Relaxed structures: Ru3Co2Ni2

Films of Ru3Co2Ni2 with (010) faces were cut to different thicknesses. Each has the bulk's composition, and bare surfaces. Indices refer to the conventional cell of the ordered crystal (Cm). The in-plane lattice was held at the bulk's, and all atoms relaxed.

The (010) surface of Ru3Co2Ni2 (Cm), 3.9 Å film, spin-polarized, relaxed in PBEsol:
21
Lattice="10.4222 -0.0021 0 -1.2968 6.0818 0 0 0 15.5742" pbc="T T F"
Ru 6.471 1.321 6.601
Ru 0.249 2.113 6.589
Ni 4.588 3.032 6.604
Ni 8.798 3.867 6.616
Co 2.677 4.815 6.635
Ru 7.006 5.709 6.597
Co 2.15 0.433 6.659
Ni 4.257 0.861 7.787
Co 8.569 1.756 7.787
Ru 2.473 2.627 7.787
Co 6.697 3.5 7.787
Ru 0.524 4.342 7.787
Ru 4.822 5.184 7.787
Ni -1.262 6.026 7.787
Co 2.15 0.433 8.915
Co 2.677 4.815 8.939
Ru 6.471 1.321 8.973
Ru 0.249 2.113 8.985
Ni 4.588 3.032 8.971
Ni 8.798 3.867 8.958
Ru 7.006 5.709 8.977

The (010) surface of Ru3Co2Ni2 (Cm), 5.1 Å film, spin-polarized, relaxed in PBEsol:
28
Lattice="10.4222 -0.0021 0 -1.2968 6.0818 0 0 0 16.8613" pbc="T T F"
Ru 0.238 2.121 6.619
Ni 4.583 3.036 6.626
Ni 8.801 3.878 6.646
Co 2.693 4.799 6.647
Ru 7.015 5.711 6.645
Co 2.152 0.429 6.698
Ru 6.452 1.32 6.652
Ni 4.245 0.852 7.713
Ru 2.456 2.634 7.72
Co 6.715 3.487 7.747
Ru 0.537 4.341 7.716
Ru 4.844 5.167 7.714
Ni -1.253 6.041 7.742
Co 8.539 1.782 7.775
Co 2.152 0.448 9.114
Ru 6.396 1.299 9.145
Ru 0.282 2.127 9.148
Ni 4.607 2.999 9.119
Ni 8.807 3.891 9.148
Co 2.679 4.824 9.086
Ru 7.019 5.674 9.141
Ni 4.239 0.838 10.215
Co 8.553 1.757 10.215
Ru 2.453 2.671 10.216
Co 6.714 3.469 10.164
Ru 0.593 4.361 10.209
Ru 4.801 5.161 10.242
Ni -1.277 6.078 10.236

The (010) surface of Ru3Co2Ni2 (Cm), 6.4 Å film, spin-polarized, relaxed in PBEsol:
35
Lattice="10.4222 -0.0021 0 -1.2968 6.0818 0 0 0 18.1484" pbc="T T F"
Ru 6.447 1.347 6.592
Ru 0.255 2.133 6.573
Ni 4.578 3.043 6.645
Ni 8.794 3.873 6.645
Ru 7.011 5.679 6.58
Co 2.164 0.423 6.693
Co 2.694 4.792 6.676
Ru 4.85 5.214 7.727
Ni -1.264 6.044 7.745
Ni 4.258 0.857 7.754
Co 8.549 1.746 7.757
Ru 2.443 2.614 7.761
Co 6.713 3.495 7.755
Ru 0.528 4.333 7.759
Co 2.168 0.427 9.074
Ru 6.448 1.326 9.074
Ru 0.262 2.092 9.074
Ni 4.598 3.034 9.074
Ni 8.792 3.875 9.074
Co 2.663 4.836 9.074
Ru 7.004 5.698 9.074
Ni 4.258 0.857 10.395
Co 8.549 1.746 10.391
Ru 2.443 2.614 10.387
Co 6.713 3.495 10.393
Ru 0.528 4.333 10.39
Ru 4.85 5.214 10.421
Ni -1.264 6.044 10.403
Co 2.164 0.423 11.455
Ni 4.578 3.043 11.503
Ni 8.794 3.873 11.504
Co 2.694 4.792 11.473
Ru 6.447 1.347 11.556
Ru 0.255 2.133 11.575
Ru 7.011 5.679 11.569
